Computed properties of PtNi2In4 (R-3m)

PtNi2In4 was built from PtNi2Sn4 (R-3m) by replacing Sn by In.

Method
The geometry is from r2SCAN (VASP, 450 eV cutoff) under symmetry constraints. Values from PBEsol (VASP) and the machine-learned potential SevenNet-l3i5 follow a separate relaxation.

Computing times, on virtual CPUs of a shared AMD EPYC server
Method | k-points | One run
r2SCAN (VASP) | 10×10×10 | not given
PBEsol (VASP) | 10×10×10 | not given
SevenNet-l3i5 | n/a | under 1 s on 1 CPU
PBEsol+DMFT (w2dynamics) | 10×10×10 | 11 min on 8 CPUs
One run is the wall time to compute the 7-atom cell from scratch, at fixed geometry with those k-points, plus any analysis of its bands, orbitals and charges, which differs between methods. DMFT's k-points and times are for primitive cells, which can have fewer atoms, and one run covers its bands and all the iterations of its loop.

The properties listed below are for a state with no moment on Ni. The density of states is a broadened average over interpolated bands, and can be 20% or more from the value at the Fermi level itself.

Structure
The crystal is trigonal (R-3m). Its primitive cell in POSCAR format:
PtNi2In4
1.0
2.0783 3.5998 0
-2.0783 3.5998 0
0 -2.3998 9.0142
Ni In Pt
2 4 1
Direct
0.096 0.096 0.2879
0.904 0.904 0.7121
0.199 0.199 0.5971
0.801 0.801 0.4029
0.3845 0.3845 0.1536
0.6155 0.6155 0.8464
0 0 0

Properties
Property | Method and value
Formation energy (eV/atom) | r2SCAN gives −0.229, PBEsol gives −0.177, SevenNet-l3i5 gives −0.200
Volume per atom (Å³) | r2SCAN gives 19.27, PBEsol gives 18.91, SevenNet-l3i5 gives 19.60
Bulk modulus (GPa) | SevenNet-l3i5 gives 94
Density of states at E_F (states/eV per atom) | r2SCAN gives 0.53, PBEsol gives 0.55

It has no band gap in r2SCAN, and the states at the Fermi level are mainly Ni d and In p. Dynamical mean-field theory (PBEsol+DMFT in w2dynamics; U = 8.5 eV and J = 0.93 eV on Ni d) describes the paramagnet at 600 K. Such results depend on U and J. The paramagnet is a Fermi liquid. It has a mass enhancement of 1.2 and no large unscreened d moment.

Stability
At 0 K, SevenNet-l3i5 finds no imaginary vibration in a supercell of 28 atoms.